Relaxed structures: HfN

Films of HfN with (110) faces were cut to different thicknesses. Each has the bulk's composition, and bare surfaces. The in-plane lattice was held at the bulk's, and all atoms relaxed.

The (110) surface of HfN (Fm-3m), 6.4 Å film, relaxed in PBE (Quantum ESPRESSO):
8
Lattice="3.2117 0 0 0 4.5421 0 0 0 17.8176" pbc="T T F"
Hf 1.606 0 6.564
N 1.606 2.271 6.581
N 0 0 8.07
Hf 0 2.271 8.057
N 1.606 2.271 9.748
Hf 1.606 0 9.761
N 0 0 11.237
Hf 0 2.271 11.254

The (110) surface of HfN (Fm-3m), 8.0 Å film, relaxed in PBE (Quantum ESPRESSO):
10
Lattice="3.2117 0 0 0 4.5421 0 0 0 19.4234" pbc="T T F"
Hf 1.606 0 6.56
N 1.606 2.271 6.615
Hf 0 2.271 8.021
N 0 0 8.058
Hf 1.606 0 9.712
N 1.606 2.271 9.712
N 0 0 11.366
Hf 0 2.271 11.402
N 1.606 2.271 12.809
Hf 1.606 0 12.864
